Trigonal BaCd2CTe from first principles

The starting structure is that of BaCd2P2 (P-3m1), with P replaced by equal parts of C and Te in one ordered arrangement.

Method
GPAW relaxed the cell in PBE, with GPAW's PBE PAW data sets, plane waves to 550 eV, Gaussian smearing of 0.02 eV. That geometry also served for the hybrid HSE06 (VASP) and r2SCAN (GPAW). A copy was also relaxed with the machine-learned potential PET-MAD-S 1.6.

Computing times, on virtual CPUs of a shared server
Method | k-points | One run
PBE (GPAW) | 7×7×3 | 52 s on 2 CPUs
r2SCAN (GPAW) | 7×7×3 | 90 s on 2 CPUs
HSE06 (VASP) | 4×4×2 | not given
PET-MAD-S 1.6 | n/a | under 1 s on 1 CPU
One run is the wall time to compute the 5-atom cell from scratch, at fixed geometry with those k-points, plus any analysis of its bands, orbitals and charges, which differs between methods.

Spin-orbit coupling is left out of the properties listed below, though the crystal holds Te. The formation energy's elemental references include diamond-cubic C.

Structure
data_BaCd2CTe
_symmetry_space_group_name_H-M 'P3m1'
_symmetry_Int_Tables_number 156
_cell_length_a 4.372
_cell_length_b 4.372
_cell_length_c 7.993
_cell_angle_alpha 90
_cell_angle_beta 90
_cell_angle_gamma 120
loop_
_atom_site_label
_atom_site_fract_x
_atom_site_fract_y
_atom_site_fract_z
C1 0 0 0.2734
Cd1 0.3333 0.6667 0.3426
Cd2 0 0 0.5614
Te1 0.3333 0.6667 0.753
Ba1 0.6667 0.3333 0.0695

Stability
At 0 K, PBE finds no imaginary vibration at the zone centre. In PBE it is unstable against its elements.

Properties
Band gap (eV): PBE gives 0.00, HSE06 gives 0.58, r2SCAN gives 0.23
Formation energy (eV/atom): PBE gives 0.043, PET-MAD-S 1.6 gives −0.097
Volume per atom (Å³): PBE gives 26.47, PET-MAD-S 1.6 gives 25.96
Bulk modulus (GPa): PBE gives 44, PET-MAD-S 1.6 gives 51
Highest TO phonon at Γ (cm⁻¹): PBE gives 389, PET-MAD-S 1.6 gives 430

It has no band gap in PBE.